Relaxed structures: MgGeO3

One point defect at a time was put into MgGeO3: O vacancy (next to 2 Ge and 2 Mg); Ge vacancy; O interstitial. The perfect cell has 40 atoms. Its lattice was held, and the atoms relaxed.

A neutral O vacancy (next to 2 Ge and 2 Mg) in MgGeO3 (R32), 40-atom cell, relaxed in PBEsol (VASP):
39
Lattice="-5.0121 -2.8938 4.4547 5.0121 -2.8938 4.4547 0 5.7875 4.4547" pbc="T T T"
Mg -0.011 -0.008 1.433
O -0.699 1.67 2.223
Ge -2.496 -1.458 3.547
Ge 0.008 2.93 3.547
Ge 2.509 -1.44 3.582
O 0.891 1.488 4.427
O -1.638 -2.877 4.481
O 3.357 -2.892 4.46
O -4.173 -1.496 4.455
O 0.789 -1.468 4.47
O -1.653 -0.029 4.487
O 0.796 4.389 4.469
Ge 0.065 0.096 5.278
Mg 0.012 -2.915 5.831
Mg -2.519 1.439 5.86
Mg 2.539 1.488 5.91
O 1.44 -0.018 6.59
O -0.716 1.236 6.583
O -1.086 -4.303 6.704
O -3.212 -3.079 6.706
O 1.785 -3.113 6.671
O -3.569 -0.011 6.699
O -3.214 3.102 6.678
O 1.783 3.135 6.726
O -1.096 4.325 6.673
Mg -2.48 -1.422 7.534
Mg 2.508 -1.441 7.461
Mg -0.015 2.848 7.473
Ge -0.083 -0.15 7.929
O -1.661 -2.857 8.905
O 0.953 -1.536 8.922
O 3.326 -0.018 8.869
O 0.798 1.404 8.869
O -1.773 0.018 8.96
Ge 0.04 -2.913 9.79
Ge 2.476 1.424 9.768
Ge -2.531 1.467 9.82
O -0.674 -1.648 11.121
Mg 0.003 0.023 11.937

A neutral Ge vacancy in MgGeO3 (R32), 40-atom cell, spin-polarized, relaxed in PBEsol (VASP):
{"group": "R3", "cell": {"a": 10.024, "c": 13.364}, "sites": [["Ge", "3a", 0, 0, 0.5978], ["Ge", "9b", 0.0063, 0.5038, 0.5997], ["Ge", "9b", 0.1663, 0.3334, 0.7324], ["Mg", "3a", 0, 0, 0.1046], ["Mg", "3a", 0, 0, 0.8887], ["Mg", "9b", 0.0085, 0.4981, 0.8937], ["Mg", "9b", 0.0145, 0.5084, 0.103], ["O", "9b", 0.0006, 0.1683, 0.6666], ["O", "9b", 0.0008, 0.8516, 0.5152], ["O", "9b", 0.001, 0.6651, 0.0007], ["O", "9b", 0.0043, 0.361, 0.4955], ["O", "9b", 0.0211, 0.8287, 0.8318], ["O", "9b", 0.1444, 0.474, 0.9992], ["O", "9b", 0.1614, 0.0045, 0.9978], ["O", "9b", 0.1687, 0.6933, 0.834]]}

A neutral O interstitial in MgGeO3 (R32), 40-atom cell, relaxed in PBEsol (VASP):
41
Lattice="-5.0121 -2.8938 4.4547 5.0121 -2.8938 4.4547 0 5.7875 4.4547" pbc="T T T"
Mg -0.015 -0.013 1.451
O -0.682 1.674 2.257
Ge 2.437 -1.216 3.495
Ge -2.487 -1.455 3.597
Ge -0.004 2.89 3.571
O -4.176 -1.473 4.443
O 0.78 -1.402 4.411
O -1.62 -2.894 4.455
O -1.681 0.006 4.452
O 0.877 1.473 4.48
O -1.687 2.717 4.471
O 3.347 -2.223 4.723
Ge 0.012 0.025 5.348
Mg 0.014 -2.881 5.871
Mg -2.486 1.36 5.861
Mg 2.511 1.492 5.924
O -3.214 -2.993 6.632
O -1.101 -4.297 6.672
O 1.797 -3.193 6.657
O -0.696 -1.222 6.673
O -3.593 0 6.682
O 1.441 0 6.682
O -0.696 1.222 6.691
O -3.214 2.993 6.732
O 1.797 3.193 6.708
O -1.101 4.297 6.692
Mg 2.512 -1.492 7.44
Mg -2.486 -1.36 7.503
Mg 0.013 2.881 7.493
Ge 0.012 -0.025 8.016
O 3.349 2.224 8.642
O -1.687 -2.717 8.893
O 0.877 -1.473 8.884
O -1.681 -0.006 8.912
O -4.176 1.472 8.921
O 0.78 1.402 8.953
Ge -0.004 -2.891 9.793
Ge -2.487 1.454 9.767
Ge 2.437 1.216 9.869
O -0.683 -1.674 11.108
Mg -0.015 0.013 11.912
